Relaxed structures: Sr2Pd4As3Pb

Biaxial strain was applied to Sr2Pd4As3Pb in the (110) plane. Positive strain is tensile. Indices refer to the conventional cell of the ordered crystal (P-4m2). The atoms and the rest of the lattice relaxed, so that the only stress is the imposed one.

Sr2Pd4As3Pb (P-4m2), relaxed in rVV10 (Quantum ESPRESSO):
{"group": "P-4m2", "cell": {"a": 4.504, "c": 10.948}, "sites": [["As", "1d", 0, 0, 0.5], ["As", "2g", 0, 0.5, 0.8774], ["Pb", "1c", 0.5, 0.5, 0.5], ["Pd", "1a", 0, 0, 0], ["Pd", "1b", 0.5, 0.5, 0], ["Pd", "2g", 0, 0.5, 0.6503], ["Sr", "2g", 0, 0.5, 0.2339]]}

Sr2Pd4As3Pb (P-4m2), relaxed in MS-B86bl (VASP):
{"group": "P-4m2", "cell": {"a": 4.475, "c": 10.546}, "sites": [["As", "1d", 0, 0, 0.5], ["As", "2g", 0, 0.5, 0.8808], ["Pb", "1c", 0.5, 0.5, 0.5], ["Pd", "1a", 0, 0, 0], ["Pd", "1b", 0.5, 0.5, 0], ["Pd", "2g", 0, 0.5, 0.6471], ["Sr", "2g", 0, 0.5, 0.2373]]}

Sr2Pd4As3Pb (P-4m2), -0.75% biaxial strain in the (110) plane, relaxed in r2SCAN (VASP):
{"group": "C222", "cell": {"a": 6.259, "b": 6.367, "c": 10.568}, "sites": [["As", "2d", 0, 0, 0.5], ["As", "4k", 0.25, 0.25, 0.1209], ["Pb", "2c", 0, 0.5, 0.5], ["Pd", "2a", 0, 0, 0], ["Pd", "2b", 0, 0.5, 0], ["Pd", "4k", 0.25, 0.25, 0.3528], ["Sr", "4k", 0.25, 0.25, 0.7636]]}

Sr2Pd4As3Pb (P-4m2), -0.75% biaxial strain in the (110) plane, relaxed in PBEsol (GPAW):
{"group": "C222", "cell": {"a": 6.194, "b": 6.302, "c": 10.517}, "sites": [["As", "2d", 0, 0, 0.5], ["As", "4k", 0.25, 0.25, 0.1214], ["Pb", "2c", 0, 0.5, 0.5], ["Pd", "2a", 0, 0, 0], ["Pd", "2b", 0, 0.5, 0], ["Pd", "4k", 0.25, 0.25, 0.3531], ["Sr", "4k", 0.25, 0.25, 0.7636]]}

Sr2Pd4As3Pb (P-4m2), -0.75% biaxial strain in the (110) plane, relaxed in MS-B86bl (VASP):
{"group": "C222", "cell": {"a": 6.28, "b": 6.387, "c": 10.468}, "sites": [["As", "2d", 0, 0, 0.5], ["As", "4k", 0.25, 0.25, 0.1188], ["Pb", "2c", 0, 0.5, 0.5], ["Pd", "2a", 0, 0, 0], ["Pd", "2b", 0, 0.5, 0], ["Pd", "4k", 0.25, 0.25, 0.3534], ["Sr", "4k", 0.25, 0.25, 0.7622]]}

Sr2Pd4As3Pb (P-4m2), -1.5% biaxial strain in the (110) plane, relaxed in r2SCAN (VASP):
{"group": "C222", "cell": {"a": 6.212, "b": 6.432, "c": 10.488}, "sites": [["As", "2d", 0, 0, 0.5], ["As", "4k", 0.25, 0.25, 0.1205], ["Pb", "2c", 0, 0.5, 0.5], ["Pd", "2a", 0, 0, 0], ["Pd", "2b", 0, 0.5, 0], ["Pd", "4k", 0.25, 0.25, 0.3535], ["Sr", "4k", 0.25, 0.25, 0.7632]]}

Sr2Pd4As3Pb (P-4m2), -1.5% biaxial strain in the (110) plane, relaxed in PBEsol (GPAW):
{"group": "C222", "cell": {"a": 6.148, "b": 6.368, "c": 10.438}, "sites": [["As", "2d", 0, 0, 0.5], ["As", "4k", 0.25, 0.25, 0.121], ["Pb", "2c", 0, 0.5, 0.5], ["Pd", "2a", 0, 0, 0], ["Pd", "2b", 0, 0.5, 0], ["Pd", "4k", 0.25, 0.25, 0.3538], ["Sr", "4k", 0.25, 0.25, 0.7632]]}

Sr2Pd4As3Pb (P-4m2), -1.5% biaxial strain in the (110) plane, relaxed in MS-B86bl (VASP):
{"group": "C222", "cell": {"a": 6.233, "b": 6.45, "c": 10.389}, "sites": [["As", "2d", 0, 0, 0.5], ["As", "4k", 0.25, 0.25, 0.1185], ["Pb", "2c", 0, 0.5, 0.5], ["Pd", "2a", 0, 0, 0], ["Pd", "2b", 0, 0.5, 0], ["Pd", "4k", 0.25, 0.25, 0.354], ["Sr", "4k", 0.25, 0.25, 0.7618]]}

Sr2Pd4As3Pb (P-4m2), -2.25% biaxial strain in the (110) plane, relaxed in r2SCAN (VASP):
{"group": "C222", "cell": {"a": 6.164, "b": 6.5, "c": 10.408}, "sites": [["As", "2d", 0, 0, 0.5], ["As", "4k", 0.25, 0.25, 0.1202], ["Pb", "2c", 0, 0.5, 0.5], ["Pd", "2a", 0, 0, 0], ["Pd", "2b", 0, 0.5, 0], ["Pd", "4k", 0.25, 0.25, 0.3542], ["Sr", "4k", 0.25, 0.25, 0.7628]]}

Sr2Pd4As3Pb (P-4m2), -2.25% biaxial strain in the (110) plane, relaxed in PBEsol (GPAW):
{"group": "C222", "cell": {"a": 6.101, "b": 6.437, "c": 10.358}, "sites": [["As", "2d", 0, 0, 0.5], ["As", "4k", 0.25, 0.25, 0.1207], ["Pb", "2c", 0, 0.5, 0.5], ["Pd", "2a", 0, 0, 0], ["Pd", "2b", 0, 0.5, 0], ["Pd", "4k", 0.25, 0.25, 0.3546], ["Sr", "4k", 0.25, 0.25, 0.7628]]}

Sr2Pd4As3Pb (P-4m2), -2.25% biaxial strain in the (110) plane, relaxed in rVV10 (Quantum ESPRESSO):
{"group": "C222", "cell": {"a": 6.226, "b": 6.574, "c": 10.702}, "sites": [["As", "2d", 0, 0, 0.5], ["As", "4k", 0.25, 0.25, 0.1212], ["Pb", "2c", 0, 0.5, 0.5], ["Pd", "2a", 0, 0, 0], ["Pd", "2b", 0, 0.5, 0], ["Pd", "4k", 0.25, 0.25, 0.3519], ["Sr", "4k", 0.25, 0.25, 0.765]]}

Sr2Pd4As3Pb (P-4m2), -2.25% biaxial strain in the (110) plane, relaxed in MS-B86bl (VASP):
{"group": "C222", "cell": {"a": 6.186, "b": 6.517, "c": 10.31}, "sites": [["As", "2d", 0, 0, 0.5], ["As", "4k", 0.25, 0.25, 0.118], ["Pb", "2c", 0, 0.5, 0.5], ["Pd", "2a", 0, 0, 0], ["Pd", "2b", 0, 0.5, 0], ["Pd", "4k", 0.25, 0.25, 0.3548], ["Sr", "4k", 0.25, 0.25, 0.7613]]}

Sr2Pd4As3Pb (P-4m2), -2.25% biaxial strain in the (110) plane, other dimensions held, relaxed in r2SCAN (VASP):
{"group": "C222", "cell": {"a": 6.164, "b": 6.306, "c": 10.408}, "sites": [["As", "2d", 0, 0, 0.5], ["As", "4k", 0.25, 0.25, 0.1214], ["Pb", "2c", 0, 0.5, 0.5], ["Pd", "2a", 0, 0, 0], ["Pd", "2b", 0, 0.5, 0], ["Pd", "4k", 0.25, 0.25, 0.3531], ["Sr", "4k", 0.25, 0.25, 0.7624]]}

Sr2Pd4As3Pb (P-4m2), -2.25% biaxial strain in the (110) plane, other dimensions held, relaxed in PBEsol (GPAW):
{"group": "C222", "cell": {"a": 6.101, "b": 6.241, "c": 10.358}, "sites": [["As", "2d", 0, 0, 0.5], ["As", "4k", 0.25, 0.25, 0.122], ["Pb", "2c", 0, 0.5, 0.5], ["Pd", "2a", 0, 0, 0], ["Pd", "2b", 0, 0.5, 0], ["Pd", "4k", 0.25, 0.25, 0.3535], ["Sr", "4k", 0.25, 0.25, 0.7624]]}

Sr2Pd4As3Pb (P-4m2), -2.25% biaxial strain in the (110) plane, other dimensions held, relaxed in MS-B86bl (VASP):
{"group": "C222", "cell": {"a": 6.186, "b": 6.328, "c": 10.31}, "sites": [["As", "2d", 0, 0, 0.5], ["As", "4k", 0.25, 0.25, 0.1195], ["Pb", "2c", 0, 0.5, 0.5], ["Pd", "2a", 0, 0, 0], ["Pd", "2b", 0, 0.5, 0], ["Pd", "4k", 0.25, 0.25, 0.3538], ["Sr", "4k", 0.25, 0.25, 0.7612]]}
